Relaxed structures: Ga4NAs3

Shear strain was applied to Ga4NAs3 between [010] and [100]. The strain is the decrease of the right angle between them, in hundredths of a radian. Indices refer to the conventional cell of the ordered crystal (Cm). Only the atoms relaxed in the strained cells.

Ga4NAs3 (Cm), relaxed in r2SCAN (VASP):
{"group": "Cm", "cell": {"a": 12.585, "b": 3.819, "c": 6.607, "beta": 100.55}, "sites": [["As", "2a", 0.186, 0.5, 0.5629], ["As", "2a", 0.4338, 0.5, 0.2929], ["As", "2a", 0.4414, 0, 0.8294], ["Ga", "2a", 0.0296, 0, 0.006], ["Ga", "2a", 0.2377, 0.5, 0.207], ["Ga", "2a", 0.2427, 0, 0.792], ["Ga", "2a", 0.4902, 0, 0.5001], ["N", "2a", 0.1887, 0, 0.0597]]}

Ga4NAs3 (Cm), relaxed in PBEsol (VASP):
{"group": "Cm", "cell": {"a": 12.571, "b": 3.808, "c": 6.601, "beta": 100.58}, "sites": [["As", "2a", 0.1863, 0.5, 0.5624], ["As", "2a", 0.4337, 0.5, 0.2915], ["As", "2a", 0.4409, 0, 0.8302], ["Ga", "2a", 0.0307, 0, 0.0065], ["Ga", "2a", 0.2371, 0.5, 0.2049], ["Ga", "2a", 0.2423, 0, 0.7934], ["Ga", "2a", 0.49, 0, 0.5007], ["N", "2a", 0.1891, 0, 0.0604]]}

Ga4NAs3 (Cm), +0.75% shear strain between [010] and [100], relaxed in r2SCAN (VASP):
8
Lattice="-1.9331 -6.2998 0.0016 1.8858 -6.2855 0.0016 0.0046 1.2114 6.4951" pbc="T T T"
As -0.021 -6.824 1.11
Ga -0.038 -9.279 1.353
As -0.014 -3.423 2.84
Ga -0.023 -5.81 3.248
As 0.001 0.023 4.593
Ga -0.008 -2.341 5.151
N -0.036 -9.071 6.11
Ga -0.04 -11.009 6.46

Ga4NAs3 (Cm), +0.75% shear strain between [010] and [100], relaxed in PBEsol (VASP):
8
Lattice="-1.9275 -6.2928 0 1.8804 -6.2785 0 0.0045 1.2117 6.4891" pbc="T T T"
As -0.02 -6.823 1.102
Ga -0.038 -9.275 1.341
As -0.014 -3.413 2.84
Ga -0.023 -5.806 3.24
As 0.001 0.025 4.597
Ga -0.01 -2.342 5.159
N -0.036 -9.056 6.097
Ga -0.04 -10.982 6.447

Ga4NAs3 (Cm), +1.5% shear strain between [010] and [100], relaxed in r2SCAN (VASP):
8
Lattice="-1.9567 -6.3069 0.0016 1.8621 -6.2783 0.0016 0.0091 1.2114 6.4951" pbc="T T T"
As -0.042 -6.824 1.11
Ga -0.076 -9.279 1.353
As -0.028 -3.423 2.84
Ga -0.046 -5.81 3.248
As 0.002 0.023 4.593
Ga -0.016 -2.341 5.151
N -0.072 -9.071 6.11
Ga -0.08 -11.009 6.459

Ga4NAs3 (Cm), +1.5% shear strain between [010] and [100], relaxed in PBEsol (VASP):
8
Lattice="-1.9511 -6.2999 0 1.8568 -6.2714 0 0.0091 1.2117 6.4891" pbc="T T T"
As -0.04 -6.823 1.102
Ga -0.077 -9.276 1.341
As -0.029 -3.413 2.84
Ga -0.046 -5.806 3.24
As 0.002 0.025 4.597
Ga -0.019 -2.342 5.16
N -0.071 -9.056 6.098
Ga -0.079 -10.982 6.447

Ga4NAs3 (Cm), +2.25% shear strain between [010] and [100], relaxed in r2SCAN (VASP):
8
Lattice="-1.9803 -6.3141 0.0016 1.8385 -6.2712 0.0016 0.0137 1.2114 6.4951" pbc="T T T"
As -0.062 -6.824 1.11
Ga -0.115 -9.279 1.354
As -0.043 -3.422 2.84
Ga -0.068 -5.81 3.248
As 0.004 0.024 4.593
Ga -0.024 -2.341 5.151
N -0.108 -9.071 6.11
Ga -0.12 -11.009 6.459

Ga4NAs3 (Cm), +2.25% shear strain between [010] and [100], relaxed in PBEsol (VASP):
8
Lattice="-1.9746 -6.3071 0 1.8332 -6.2642 0 0.0136 1.2117 6.4891" pbc="T T T"
As -0.06 -6.823 1.101
Ga -0.115 -9.276 1.341
As -0.043 -3.413 2.84
Ga -0.069 -5.806 3.239
As 0.004 0.025 4.597
Ga -0.029 -2.342 5.16
N -0.107 -9.056 6.098
Ga -0.118 -10.982 6.447
